Trigonal ZrPd4Al3 from first principles

The starting structure is a calculated one from the Alexandria database (agm005966605).

How was it computed?
Our DFT code relaxed the cell in PBEsol, with our DFT code's soft PAW datasets, plane waves to 420 eV, Gaussian smearing of 0.1 eV. That geometry also served for the hybrid HSE06 (our DFT code) and the hybrid HSEsol (our DFT code). A copy was also relaxed with the machine-learned potential PET-OMat-S.

Computing times, on virtual CPUs of a shared AMD EPYC server
Method | k-points | One run
PBEsol (our DFT code) | 10×10×10 | 50 s on 1 CPU
r2SCAN (VASP) | 10×10×10 | not given
HSE06 (our DFT code) | 10×10×10 | 48 s on 16 CPUs
HSEsol (our DFT code) | 10×10×10 | 49 s on 16 CPUs
PET-OMat-S | n/a | under 1 s on 1 CPU
One run is the wall time to compute the 8-atom cell from scratch, at fixed geometry with those k-points, plus any analysis of its bands, orbitals and charges, which differs between methods.

HSE06 tends to make a metal's bands too wide and its moments too large, so a GGA is often nearer to measurement. HSEsol tends to make a metal's bands too wide and its moments too large, so a GGA is often nearer to measurement. HSEsol is HSE06's screened hybrid on PBEsol in place of PBE. The density of states is a broadened average over interpolated bands, and can be 20% or more from the value at the Fermi level itself.

Where are the atoms?
Trigonal, R-3m (No. 166, hexagonal axes), with a = 4.308 Å, c = 22.887 Å
Al 3b (0, 0, 1/2), 6c (0, 0, 0.2492)
Zr 3a (0, 0, 0)
Pd 6c (0, 0, 0.1294), 6c (0, 0, 0.3921)

What is known of its stability?
At 0 K, PBEsol finds no imaginary vibration at the zone centre, though PET-OMat-S finds it unstable, with imaginary vibration in a supercell of 32 atoms (down to 43i cm⁻¹).

What does the calculation predict?
Property | Method and value
Formation energy (eV/atom) | PBEsol gives −0.824, PET-OMat-S gives −0.819
Volume per atom (Å³) | PBEsol gives 15.33, PET-OMat-S gives 15.81
Bulk modulus (GPa) | PBEsol gives 150, PET-OMat-S gives 138
Density of states at E_F (states/eV per atom) | PBEsol gives 0.58, HSE06 gives 0.48, HSEsol gives 0.48
Shear modulus (GPa) | PBEsol gives 40, PET-OMat-S gives 40
Debye temperature from elasticity (K) | PBEsol gives 302, PET-OMat-S gives 303

It has no band gap in PBEsol, and the states at the Fermi level are mainly Zr d and Pd d. It has none in HSE06 or HSEsol either. The force field EAM disagrees on the volume per atom, giving 17.11 Å³.